Relaxed structures: KLuF4

Films of KLuF4 with (11-20) faces were cut to different thicknesses. Each has the bulk's composition, and bare surfaces. Indices refer to the conventional cell of the ordered crystal (R-3m). The in-plane lattice was held at the bulk's, and all atoms relaxed.

The (11-20) surface of KLuF4 (R-3m), 3.9 Å film, relaxed in PBEsol (GPAW):
12
Lattice="7.2545 0 0 -2.1106 6.4405 0 0 0 14.9565" pbc="T T F"
F 6.704 1.31 6.2
F -1.56 5.131 6.2
K 3.627 0 6.413
F 4.259 2.53 6.799
F 0.885 3.911 6.799
Lu -1.055 3.22 7.138
Lu 0 0 7.819
F 1.94 0.691 8.158
F 3.203 5.75 8.158
K 2.572 3.22 8.543
F -0.504 1.911 8.757
F 5.648 4.53 8.757

The (11-20) surface of KLuF4 (R-3m), 5.9 Å film, relaxed in PBEsol (GPAW):
18
Lattice="7.2545 0 0 -2.1106 6.4405 0 0 0 16.913" pbc="T T F"
F 4.692 2.233 5.623
F 0.452 4.207 5.623
K 3.627 0 6.327
Lu -1.055 3.22 6.61
F 0.045 1.423 6.87
F 5.099 5.017 6.87
Lu 0 0 8.457
F 2.09 0.448 8.457
F 5.107 2.574 8.457
K 2.572 3.22 8.457
F 0.037 3.866 8.457
F 3.054 5.992 8.457
F 0.045 1.423 10.043
F 5.099 5.017 10.043
Lu -1.055 3.22 10.303
K 3.627 0 10.586
F 4.692 2.233 11.29
F 0.452 4.207 11.29

The (11-20) surface of KLuF4 (R-3m), 7.8 Å film, relaxed in PBEsol (GPAW):
24
Lattice="7.2545 0 0 -2.1106 6.4405 0 0 0 18.8695" pbc="T T F"
K 3.627 0 6.293
F 4.301 2.597 6.275
F 0.843 3.844 6.275
F 6.599 1.131 6.503
F -1.455 5.309 6.503
Lu -1.055 3.22 6.853
Lu 0 0 8.239
F 2.034 0.637 8.23
F 3.11 5.803 8.23
K 2.572 3.22 8.326
F -0.106 2.397 8.628
F 5.25 4.043 8.628
F 6.305 0.823 10.242
F -1.161 5.618 10.242
K 3.627 0 10.544
F 4.165 2.583 10.639
Lu -1.055 3.22 10.631
F 0.979 3.858 10.639
Lu 0 0 12.016
F -0.4 2.089 12.367
F 5.544 4.352 12.367
F 1.898 0.624 12.595
K 2.572 3.22 12.576
F 3.246 5.817 12.595
